Relaxed structures: HfTaSi

In HfTaSi, every Hf atom was replaced by Ti, V or Zr. Each began in the structure of HfTaSi, and the atoms and the lattice relaxed within its symmetry.

HfTaSi (P4/nmm), relaxed in TM (VASP):
{"group": "P4/nmm", "origin": 2, "cell": {"a": 3.79, "c": 7.3}, "sites": [["Hf", "2c", 0.25, 0.25, 0.638], ["Si", "2c", 0.25, 0.25, 0.2625], ["Ta", "2a", 0.25, 0.75, 0]]}

HfTaSi (P4/nmm), relaxed in SCAN (VASP):
{"group": "P4/nmm", "origin": 2, "cell": {"a": 3.779, "c": 7.313}, "sites": [["Hf", "2c", 0.25, 0.25, 0.6373], ["Si", "2c", 0.25, 0.25, 0.2632], ["Ta", "2a", 0.25, 0.75, 0]]}

HfTaSi (P4/nmm), relaxed in HSE06 (our DFT code):
{"group": "P4/nmm", "origin": 2, "cell": {"a": 3.809, "c": 7.344}, "sites": [["Hf", "2c", 0.25, 0.25, 0.6374], ["Si", "2c", 0.25, 0.25, 0.2603], ["Ta", "2a", 0.25, 0.75, 0]]}

HfTaSi (P4/nmm), relaxed in optB88-vdW (CP2K):
{"group": "P4/nmm", "origin": 2, "cell": {"a": 3.82, "c": 7.36}, "sites": [["Hf", "2c", 0.25, 0.25, 0.6377], ["Si", "2c", 0.25, 0.25, 0.2634], ["Ta", "2a", 0.25, 0.75, 0]]}

TiTaSi (P4/nmm), relaxed in TM (VASP):
{"group": "P4/nmm", "origin": 2, "cell": {"a": 3.725, "c": 7.073}, "sites": [["Si", "2c", 0.25, 0.25, 0.2753], ["Ta", "2a", 0.25, 0.75, 0], ["Ti", "2c", 0.25, 0.25, 0.6399]]}

TiTaSi (P4/nmm), relaxed in SCAN (VASP):
{"group": "P4/nmm", "origin": 2, "cell": {"a": 3.712, "c": 7.102}, "sites": [["Si", "2c", 0.25, 0.25, 0.2752], ["Ta", "2a", 0.25, 0.75, 0], ["Ti", "2c", 0.25, 0.25, 0.6383]]}

TiTaSi (P4/nmm), relaxed in optB88-vdW (CP2K):
{"group": "P4/nmm", "origin": 2, "cell": {"a": 3.754, "c": 7.114}, "sites": [["Si", "2c", 0.25, 0.25, 0.2775], ["Ta", "2a", 0.25, 0.75, 0], ["Ti", "2c", 0.25, 0.25, 0.6404]]}

VTaSi (P4/nmm), unstable to distortion according to a learned potential, relaxed in PBEsol (our DFT code):
{"group": "P4/nmm", "origin": 2, "cell": {"a": 3.656, "c": 6.827}, "sites": [["Si", "2c", 0.25, 0.25, 0.29], ["Ta", "2a", 0.25, 0.75, 0], ["V", "2c", 0.25, 0.25, 0.6458]]}

VTaSi (P4/nmm), unstable to distortion according to a learned potential, relaxed in TM (VASP):
{"group": "P4/nmm", "origin": 2, "cell": {"a": 3.667, "c": 6.846}, "sites": [["Si", "2c", 0.25, 0.25, 0.288], ["Ta", "2a", 0.25, 0.75, 0], ["V", "2c", 0.25, 0.25, 0.6443]]}

VTaSi (P4/nmm), unstable to distortion according to a learned potential, relaxed in SCAN (VASP):
{"group": "P4/nmm", "origin": 2, "cell": {"a": 3.656, "c": 6.846}, "sites": [["Si", "2c", 0.25, 0.25, 0.2887], ["Ta", "2a", 0.25, 0.75, 0], ["V", "2c", 0.25, 0.25, 0.644]]}

VTaSi (P4/nmm), unstable to distortion according to a learned potential, relaxed in HSE06 (our DFT code):
{"group": "P4/nmm", "origin": 2, "cell": {"a": 3.677, "c": 6.814}, "sites": [["Si", "2c", 0.25, 0.25, 0.2884], ["Ta", "2a", 0.25, 0.75, 0], ["V", "2c", 0.25, 0.25, 0.6432]]}

VTaSi (P4/nmm), unstable to distortion according to a learned potential, relaxed in optB88-vdW (CP2K):
{"group": "P4/nmm", "origin": 2, "cell": {"a": 3.701, "c": 6.883}, "sites": [["Si", "2c", 0.25, 0.25, 0.29], ["Ta", "2a", 0.25, 0.75, 0], ["V", "2c", 0.25, 0.25, 0.6465]]}

ZrTaSi (P4/nmm), relaxed in SCAN (VASP):
{"group": "P4/nmm", "origin": 2, "cell": {"a": 3.811, "c": 7.421}, "sites": [["Si", "2c", 0.25, 0.25, 0.2593], ["Ta", "2a", 0.25, 0.75, 0], ["Zr", "2c", 0.25, 0.25, 0.6387]]}

ZrTaSi (P4/nmm), relaxed in HSE06 (our DFT code):
{"group": "P4/nmm", "origin": 2, "cell": {"a": 3.823, "c": 7.411}, "sites": [["Si", "2c", 0.25, 0.25, 0.2587], ["Ta", "2a", 0.25, 0.75, 0], ["Zr", "2c", 0.25, 0.25, 0.6382]]}

ZrTaSi (P4/nmm), relaxed in optB88-vdW (CP2K):
{"group": "P4/nmm", "origin": 2, "cell": {"a": 3.842, "c": 7.452}, "sites": [["Si", "2c", 0.25, 0.25, 0.2608], ["Ta", "2a", 0.25, 0.75, 0], ["Zr", "2c", 0.25, 0.25, 0.6385]]}

VTaSi (P4/nmm), held on the lattice of HfTaSi, relaxed in r2SCAN (our DFT code):
{"group": "P4/nmm", "origin": 2, "cell": {"a": 3.805, "c": 7.339}, "sites": [["Si", "2c", 0.25, 0.25, 0.2817], ["Ta", "2a", 0.25, 0.75, 0], ["V", "2c", 0.25, 0.25, 0.645]]}

VTaSi (P4/nmm), held on the lattice of HfTaSi, relaxed in PBEsol (our DFT code):
{"group": "P4/nmm", "origin": 2, "cell": {"a": 3.781, "c": 7.303}, "sites": [["Si", "2c", 0.25, 0.25, 0.2827], ["Ta", "2a", 0.25, 0.75, 0], ["V", "2c", 0.25, 0.25, 0.6457]]}

VTaSi (P4/nmm), held on the lattice of HfTaSi, relaxed in SCAN (VASP):
{"group": "P4/nmm", "origin": 2, "cell": {"a": 3.78, "c": 7.314}, "sites": [["Si", "2c", 0.25, 0.25, 0.2825], ["Ta", "2a", 0.25, 0.75, 0], ["V", "2c", 0.25, 0.25, 0.6453]]}

VTaSi (P4/nmm), held on the lattice of HfTaSi, relaxed in HSE06 (our DFT code):
{"group": "P4/nmm", "origin": 2, "cell": {"a": 3.809, "c": 7.344}, "sites": [["Si", "2c", 0.25, 0.25, 0.2814], ["Ta", "2a", 0.25, 0.75, 0], ["V", "2c", 0.25, 0.25, 0.6393]]}

VTaSi (P4/nmm), held on the lattice of HfTaSi, relaxed in optB88-vdW (CP2K):
{"group": "P4/nmm", "origin": 2, "cell": {"a": 3.82, "c": 7.359}, "sites": [["Si", "2c", 0.25, 0.25, 0.2833], ["Ta", "2a", 0.25, 0.75, 0], ["V", "2c", 0.25, 0.25, 0.6463]]}
